Relaxed structures: GeO2

Films of GeO2 with (0001) faces were cut to different thicknesses. Each has the bulk's composition, and bare surfaces. The in-plane lattice was held at the bulk's, and all atoms relaxed.

GeO2 (P3221), relaxed in AM05 (SIESTA):
{"group": "P3_221", "cell": {"a": 4.975, "c": 5.73}, "sites": [["Ge", "3a", 0, 0.4505, "1/3"], ["O", "6c", 0.0804, 0.6911, 0.5833]]}

The (0001) surface of GeO2 (P3221), 5.7 Å film, relaxed in AM05 (SIESTA):
9
Lattice="4.9751 0 0 -2.4876 4.3086 0 0 0 17.795" pbc="T T F"
O 0.718 3.969 6.4
Ge 1.409 2.827 7.366
O 3.147 2.547 7.502
O 0.667 1.511 8.393
Ge -1.034 1.79 8.897
O 3.333 0.178 9.402
O -1.291 2.857 10.293
Ge 1.822 0.193 10.429
O 1.179 1.363 11.395

The (0001) surface of GeO2 (P3221), 7.6 Å film, relaxed in AM05 (SIESTA):
12
Lattice="4.9751 0 0 -2.4876 4.3086 0 0 0 19.692" pbc="T T F"
O 2.862 0.459 7.057
O 2.53 3.03 7.686
Ge 0.81 3.305 7.923
O 0.088 1.729 8.147
Ge 3.297 1.623 8.468
O 0.573 4.283 9.514
O 3.423 2.637 10.178
Ge -0.243 3.667 11.225
O 1.453 0.941 11.545
Ge 2.457 2.354 11.769
O 1.359 3.705 12.006
O -1.033 2.708 12.635

The (0001) surface of GeO2 (P3221), 9.5 Å film, relaxed in AM05 (SIESTA):
15
Lattice="4.9751 0 0 -2.4876 4.3086 0 0 0 21.5891" pbc="T T F"
O 0.413 3.884 7.218
O 2.968 2.371 7.288
O 0.436 0.954 7.538
Ge -1.193 3.779 7.946
Ge 3.712 0.93 8.002
O -1.106 3.479 9.699
O 3.631 0.904 9.778
Ge 2.499 0 10.795
O 1.143 3.405 11.811
O 1.382 0.829 11.89
Ge 1.294 0.53 13.643
Ge 1.225 3.378 13.587
O 2.924 3.354 14.051
O 0.481 1.938 14.301
O 2.901 0.425 14.371
